Relaxed structures: Y5Ge3

Hydrostatic pressure was applied to Y5Ge3. The atoms and the lattice relaxed at each pressure.

Y5Ge3 (P63/mcm), at 1.5 GPa, relaxed in r2SCAN (VASP):
{"group": "P6_3/mcm", "cell": {"a": 8.448, "c": 6.381}, "sites": [["Ge", "6g", 0, 0.3932, 0.75], ["Y", "4d", "1/3", "2/3", 0], ["Y", "6g", 0, 0.2426, 0.25]]}

Y5Ge3 (P63/mcm), at 1.5 GPa, relaxed in PBEsol (Quantum ESPRESSO):
{"group": "P6_3/mcm", "cell": {"a": 8.374, "c": 6.276}, "sites": [["Ge", "6g", 0, 0.3942, 0.75], ["Y", "4d", "1/3", "2/3", 0], ["Y", "6g", 0, 0.2423, 0.25]]}

Y5Ge3 (P63/mcm), at 1.5 GPa, relaxed in LDA (CP2K):
{"group": "P6_3/mcm", "cell": {"a": 8.304, "c": 6.214}, "sites": [["Ge", "6g", 0, 0.3944, 0.75], ["Y", "4d", "1/3", "2/3", 0], ["Y", "6g", 0, 0.2416, 0.25]]}

Y5Ge3 (P63/mcm), at 3 GPa, relaxed in r2SCAN (VASP):
{"group": "P6_3/mcm", "cell": {"a": 8.407, "c": 6.33}, "sites": [["Ge", "6g", 0, 0.3934, 0.75], ["Y", "4d", "1/3", "2/3", 0], ["Y", "6g", 0, 0.2423, 0.25]]}

Y5Ge3 (P63/mcm), at 3 GPa, relaxed in PBEsol (Quantum ESPRESSO):
{"group": "P6_3/mcm", "cell": {"a": 8.333, "c": 6.226}, "sites": [["Ge", "6g", 0, 0.3944, 0.75], ["Y", "4d", "1/3", "2/3", 0], ["Y", "6g", 0, 0.2419, 0.25]]}

Y5Ge3 (P63/mcm), at 3 GPa, relaxed in LDA (CP2K):
{"group": "P6_3/mcm", "cell": {"a": 8.266, "c": 6.166}, "sites": [["Ge", "6g", 0, 0.3945, 0.75], ["Y", "4d", "1/3", "2/3", 0], ["Y", "6g", 0, 0.2413, 0.25]]}

Y5Ge3 (P63/mcm), at 6 GPa, relaxed in r2SCAN (VASP):
{"group": "P6_3/mcm", "cell": {"a": 8.331, "c": 6.235}, "sites": [["Ge", "6g", 0, 0.3936, 0.75], ["Y", "4d", "1/3", "2/3", 0], ["Y", "6g", 0, 0.2418, 0.25]]}

Y5Ge3 (P63/mcm), at 6 GPa, relaxed in PBEsol (Quantum ESPRESSO):
{"group": "P6_3/mcm", "cell": {"a": 8.258, "c": 6.137}, "sites": [["Ge", "6g", 0, 0.3948, 0.75], ["Y", "4d", "1/3", "2/3", 0], ["Y", "6g", 0, 0.2413, 0.25]]}

Y5Ge3 (P63/mcm), at 6 GPa, relaxed in LDA (CP2K):
{"group": "P6_3/mcm", "cell": {"a": 8.196, "c": 6.079}, "sites": [["Ge", "6g", 0, 0.3947, 0.75], ["Y", "4d", "1/3", "2/3", 0], ["Y", "6g", 0, 0.2408, 0.25]]}
